Crystal record: MnCo3Se4 (P-43m)

The starting structure is a calculated one from the Alexandria database (agm002288355).

Structure relaxed by r2SCAN in our DFT code. Relaxed separately: the hybrid HSE06 (our DFT code), PBEsol (our DFT code) and the machine-learned potential MACE-MPA-0.

Computing times, on virtual CPUs of a shared AMD EPYC server
Method | k-points | One run
r2SCAN (our DFT code) | 7×7×7 | 1.7 min on 1 CPU
PBEsol (our DFT code) | 7×7×7 | 55 s on 1 CPU
revTPSS (VASP) | 7×7×7 | not given
v2-sregTM (VASP) | 7×7×7 | not given
HSE06 (our DFT code) | 7×7×7 | 69 s on 16 CPUs
MACE-MPA-0 | n/a | under 1 s on 1 CPU
PBEsol+DMFT (w2dynamics) | 6×6×6 | not given
One run is the wall time to compute the 8-atom cell from scratch, at fixed geometry with those k-points, plus any analysis of its bands, orbitals and charges, which differs between methods. DMFT's k-points and times are for primitive cells, which can have fewer atoms, and one run covers its bands and all the iterations of its loop.

The formation energy's elemental references include antiferromagnetic fcc Mn. The density of states is a broadened average over interpolated bands, and can be 20% or more from the value at the Fermi level itself. The spins were started parallel, and another order may lie lower. A review of the runs doubts the band gap, spin moment per atom, density of states and formation energy from revTPSS (VASP) and v2-sregTM (VASP), as the run may have ended in a false, metastable or unconverged electronic or spin state.

Property | Method and value
Band gap (eV) | HSE06 gives 1.20, PBEsol gives 0.00
Formation energy (eV/atom) | PBEsol gives −0.279, MACE-MPA-0 gives −0.284
Spin moment per atom (μB) | HSE06 gives 1.75, PBEsol gives 0.24
Volume per atom (Å³) | PBEsol gives 17.49, MACE-MPA-0 gives 19.08
Bulk modulus (GPa) | PBEsol gives 60, MACE-MPA-0 gives 43
Density of states within 0.4 eV of E_F (states/eV per atom) | PBEsol gives 0.88
Shear modulus (GPa) | PBEsol gives 17, MACE-MPA-0 gives 21
Debye temperature from elasticity (K) | PBEsol gives 212, MACE-MPA-0 gives 232

Local-orbital PBEsol in the program CP2K has no result, as it didn't converge within the allowed steps. Dynamical mean-field theory (PBEsol+DMFT in w2dynamics; U = 7.3 eV and J = 0.88 eV on Co d; U = 6 eV and J = 0.76 eV on Mn d; a static U of 3 eV on Se p) describes the paramagnet at 600 K. Such results depend on U and J, and a gap is typically 0.6 eV off. The paramagnet is an insulator, whose states are 64% Mn and Co d just below the gap and 87% just above. It has a gap of about 2.1 eV and unscreened d moments of up to 4.5 μB.

At 0 K, r2SCAN finds no imaginary vibration at the zone centre.

data_MnCo3Se4
_symmetry_space_group_name_H-M 'P-43m'
_symmetry_Int_Tables_number 215
_cell_length_a 5.619
_cell_length_b 5.619
_cell_length_c 5.619
_cell_angle_alpha 90
_cell_angle_beta 90
_cell_angle_gamma 90
loop_
_atom_site_label
_atom_site_fract_x
_atom_site_fract_y
_atom_site_fract_z
Mn1 0.5 0.5 0.5
Co1 0 0.5 0.5
Se1 0.2492 0.2492 0.2492